Relaxed structures: BN

The outermost plane of B on both faces of a (10-10) film of BN was replaced by Al or In. The film has 16 atoms in its cell. They relaxed, at the in-plane lattice that an earlier step gave it.

A (10-10) film of BN, about 9 Å thick, relaxed in PBEsol (GPAW):
16
Lattice="2.5423 0 0 0 4.2053 0 0 0 20.3395" pbc="T T F"
N 1.271 2.701 6.563
B 1.271 4.082 6.729
N 0 0.556 7.146
B 0 2.129 7.134
N 0 2.632 8.719
B 0 4.187 8.725
N 1.271 0.53 9.417
B 1.271 2.107 9.426
B 1.271 0.004 10.914
N 1.271 2.632 10.922
N 0 0.529 11.621
B 0 2.084 11.614
B 0 0.026 13.205
N 0 2.659 13.194
B 1.271 1.979 13.61
N 1.271 0.599 13.777

A (10-10) film of BN, about 9 Å thick, with Al for the outermost B, relaxed in PBEsol (GPAW):
16
Lattice="2.5423 0 0 0 4.2053 0 0 0 20.2144" pbc="T T F"
Al 1.271 0.103 6.109
N 1.271 2.425 6.251
B 0 2.094 7.081
N 0 0.593 7.284
N 0 2.648 8.595
B 0 0 8.669
B 1.271 2.111 9.338
N 1.271 0.54 9.411
N 1.271 2.642 10.803
B 1.271 0.008 10.877
B 0 2.102 11.546
N 0 0.545 11.62
N 0 2.696 12.93
B 0 4.196 13.133
N 1.271 0.322 13.964
Al 1.271 2.205 14.106

A (10-10) film of BN, about 9 Å thick, with In for the outermost B, relaxed in PBEsol (GPAW):
16
Lattice="2.5423 0 0 0 4.2053 0 0 0 20.2144" pbc="T T F"
In 1.271 0.17 5.47
N 1.271 2.379 6.297
B 0 2.086 7.116
N 0 0.589 7.275
N 0 2.646 8.611
B 0 4.198 8.648
B 1.271 2.111 9.346
N 1.271 0.539 9.4
N 1.271 2.642 10.814
B 1.271 0.009 10.868
N 0 0.543 11.603
B 0 2.095 11.567
N 0 2.691 12.94
B 0 4.189 13.099
N 1.271 0.276 13.918
In 1.271 2.273 14.744
